Relaxed structures: CoPdSi2

Biaxial strain was applied to CoPdSi2 in the (001) plane. Positive strain is tensile. The atoms and the rest of the lattice relaxed, so that the only stress is the imposed one.

CoPdSi2 (P21), -1% biaxial strain in the (001) plane, relaxed in PBEsol (VASP):
{"group": "P2_1", "cell": {"a": 4.544, "b": 4.566, "c": 4.668, "beta": 91.71}, "sites": [["Co", "2a", 0.153, 0.1553, 0.9015], ["Pd", "2a", 0.3521, 0.8535, 0.4043], ["Si", "2a", 0.1379, 0.3417, 0.3833], ["Si", "2a", 0.3339, 0.6494, 0.9205]]}

CoPdSi2 (P21), +1% biaxial strain in the (001) plane, relaxed in PBEsol (VASP):
{"group": "P2_1", "cell": {"a": 4.549, "b": 4.658, "c": 4.636, "beta": 91.86}, "sites": [["Co", "2a", 0.1041, 0.3433, 0.8471], ["Pd", "2a", 0.4021, 0.1438, 0.3519], ["Si", "2a", 0.0825, 0.8543, 0.6716], ["Si", "2a", 0.3869, 0.6585, 0.1389]]}

CoPdSi2 (P21), +2% biaxial strain in the (001) plane, relaxed in PBEsol (VASP):
{"group": "P2_1", "cell": {"a": 4.499, "b": 4.704, "c": 4.682, "beta": 91.86}, "sites": [["Co", "2a", 0.1067, 0.3426, 0.848], ["Pd", "2a", 0.4003, 0.1423, 0.3524], ["Si", "2a", 0.0843, 0.8563, 0.6746], ["Si", "2a", 0.388, 0.6588, 0.1388]]}

CoPdSi2 (P21), +2% biaxial strain in the (001) plane, other dimensions held, relaxed in PBEsol (VASP):
{"group": "P2_1", "cell": {"a": 4.604, "b": 4.704, "c": 4.682, "beta": 91.84}, "sites": [["Co", "2a", 0.1055, 0.3447, 0.8501], ["Pd", "2a", 0.4003, 0.1422, 0.3539], ["Si", "2a", 0.0822, 0.8535, 0.6727], ["Si", "2a", 0.3878, 0.6596, 0.1384]]}
